Ti4WCo (Cmmm)

Ti4WCo was derived from Ti4MoCo (Cmmm) by replacing Mo by W.

How was it computed?
The DFT code relaxed the cell in r2SCAN, with the DFT code's soft PAW datasets, plane waves to 500 eV, Gaussian smearing of 0.1 eV. A copy was also relaxed with the hybrid HISS+SOC, PBEsol and the machine-learned potential MACE-MPA-0.

Computing times, on virtual CPUs of a shared Intel Xeon server
Method | k-points | One run
r2SCAN | 9×9×8 | 2.7 min on 1 CPU
PBEsol | 9×9×8 | 2.2 min on 2 CPUs
r2SCAN (second run) | 9×9×8 | 96 s on 1 CPU
HISS+SOC | 7×7×7 | 8.6 min on 16 CPUs
MACE-MPA-0 | n/a | under 1 s on 1 CPU
One run is the wall time to compute the 6-atom cell from scratch, at fixed geometry with those k-points, plus any analysis of its bands, orbitals and charges, which differs between methods.

The properties listed below are for a state with no moment on Co. HISS+SOC tends to make a metal's bands too wide and its moments too large, so a GGA is often nearer to measurement. HISS is a doubly range-separated hybrid on PBE, with exact exchange only at middle range. The density of states is a broadened average over interpolated bands, and can be 20% or more from the value at the Fermi level itself.

Where are the atoms?
The crystal is orthorhombic (Cmmm). Its primitive cell in extended XYZ format, in Å:
6
Lattice="2.1821 -4.7911 0 2.1821 4.7911 0 0 0 4.3927" pbc="T T T"
Ti 2.182 -1.489 0
Ti 2.182 1.489 0
Ti 2.182 -3.326 2.196
Ti 2.182 3.326 2.196
Co 2.182 0 2.196
W 0 0 0

What does the calculation predict?
Property | Method and value
Formation energy (eV/atom) | r2SCAN gives −0.032, PBEsol gives −0.094, MACE-MPA-0 gives −0.099
Volume per atom (Å³) | r2SCAN gives 15.31, HISS+SOC gives 15.28, PBEsol gives 14.87, MACE-MPA-0 gives 15.29
Bulk modulus (GPa) | r2SCAN gives 150, PBEsol gives 153, MACE-MPA-0 gives 140
Density of states at E_F (states/eV per atom) | r2SCAN gives 1.43, HISS+SOC gives 0.88, PBEsol gives 1.48
Shear modulus (GPa) | r2SCAN gives 48, PBEsol gives 52, MACE-MPA-0 gives 46
Debye temperature from elasticity (K) | r2SCAN gives 335, PBEsol gives 344, MACE-MPA-0 gives 327

It has no band gap in r2SCAN, and the states at the Fermi level are mainly Ti d. It has none in HISS+SOC either. The force field EAM disagrees on the volume per atom, giving 16.44 Å³.

What is known of its stability?
At 0 K, MACE-MPA-0 finds no imaginary vibration in a supercell of 48 atoms.